Relaxed structures: BaEuAg2Cu2Ge4

A uniaxial stress strained BaEuAg2Cu2Ge4 along [001]. Positive strain is tensile. Indices refer to the conventional cell of the ordered crystal (C222). On the tetragonal axes of the simpler crystal in which Eu and Ba aren't told apart, [001] is of the type <110>. The atoms and the rest of the lattice relaxed, so that the only stress is the imposed one.

BaEuAg2Cu2Ge4 (C222), -1% uniaxial strain along [001], spin-polarized, relaxed in PBEsol:
{"group": "C222", "cell": {"a": 6.157, "b": 10.459, "c": 6.106}, "sites": [["Ag", "4k", 0.25, 0.25, 0.7556], ["Ba", "2c", 0, 0.5, 0.5], ["Cu", "4k", 0.25, 0.25, 0.2428], ["Eu", "2a", 0, 0, 0], ["Ge", "4g", 0, 0.3806, 0], ["Ge", "4h", 0, 0.1217, 0.5]]}

BaEuAg2Cu2Ge4 (C222), -1% uniaxial strain along [001], spin-polarized, relaxed in r2SCAN:
{"group": "C222", "cell": {"a": 6.247, "b": 10.542, "c": 6.184}, "sites": [["Ag", "4k", 0.25, 0.25, 0.7558], ["Ba", "2c", 0, 0.5, 0.5], ["Cu", "4k", 0.25, 0.25, 0.2421], ["Eu", "2a", 0, 0, 0], ["Ge", "4g", 0, 0.381, 0], ["Ge", "4h", 0, 0.1211, 0.5]]}

BaEuAg2Cu2Ge4 (C222), +1% uniaxial strain along [001], spin-polarized, relaxed in PBEsol:
{"group": "C222", "cell": {"a": 6.118, "b": 10.39, "c": 6.229}, "sites": [["Ag", "4k", 0.25, 0.25, 0.7563], ["Ba", "2c", 0, 0.5, 0.5], ["Cu", "4k", 0.25, 0.25, 0.2418], ["Eu", "2a", 0, 0, 0], ["Ge", "4g", 0, 0.3803, 0], ["Ge", "4h", 0, 0.123, 0.5]]}

BaEuAg2Cu2Ge4 (C222), +1% uniaxial strain along [001], spin-polarized, relaxed in r2SCAN:
{"group": "C222", "cell": {"a": 6.209, "b": 10.473, "c": 6.309}, "sites": [["Ag", "4k", 0.25, 0.25, 0.7565], ["Ba", "2c", 0, 0.5, 0.5], ["Cu", "4k", 0.25, 0.25, 0.2411], ["Eu", "2a", 0, 0, 0], ["Ge", "4g", 0, 0.3807, 0], ["Ge", "4h", 0, 0.1222, 0.5]]}

BaEuAg2Cu2Ge4 (C222), +2% uniaxial strain along [001], spin-polarized, relaxed in PBEsol:
{"group": "C222", "cell": {"a": 6.101, "b": 10.356, "c": 6.291}, "sites": [["Ag", "4k", 0.25, 0.25, 0.7566], ["Ba", "2c", 0, 0.5, 0.5], ["Cu", "4k", 0.25, 0.25, 0.2414], ["Eu", "2a", 0, 0, 0], ["Ge", "4g", 0, 0.38, 0], ["Ge", "4h", 0, 0.1235, 0.5]]}

BaEuAg2Cu2Ge4 (C222), +2% uniaxial strain along [001], spin-polarized, relaxed in r2SCAN:
{"group": "C222", "cell": {"a": 6.192, "b": 10.439, "c": 6.372}, "sites": [["Ag", "4k", 0.25, 0.25, 0.7567], ["Ba", "2c", 0, 0.5, 0.5], ["Cu", "4k", 0.25, 0.25, 0.2406], ["Eu", "2a", 0, 0, 0], ["Ge", "4g", 0, 0.3805, 0], ["Ge", "4h", 0, 0.1228, 0.5]]}

BaEuAg2Cu2Ge4 (C222), +2% uniaxial strain along [001], other dimensions held, spin-polarized, relaxed in PBEsol:
{"group": "C222", "cell": {"a": 6.137, "b": 10.425, "c": 6.291}, "sites": [["Ag", "4k", 0.25, 0.25, 0.7566], ["Ba", "2c", 0, 0.5, 0.5], ["Cu", "4k", 0.25, 0.25, 0.2413], ["Eu", "2a", 0, 0, 0], ["Ge", "4g", 0, 0.38, 0], ["Ge", "4h", 0, 0.1235, 0.5]]}

BaEuAg2Cu2Ge4 (C222), +2% uniaxial strain along [001], other dimensions held, spin-polarized, relaxed in r2SCAN:
{"group": "C222", "cell": {"a": 6.227, "b": 10.508, "c": 6.372}, "sites": [["Ag", "4k", 0.25, 0.25, 0.7567], ["Ba", "2c", 0, 0.5, 0.5], ["Cu", "4k", 0.25, 0.25, 0.2405], ["Eu", "2a", 0, 0, 0], ["Ge", "4g", 0, 0.3805, 0], ["Ge", "4h", 0, 0.1226, 0.5]]}
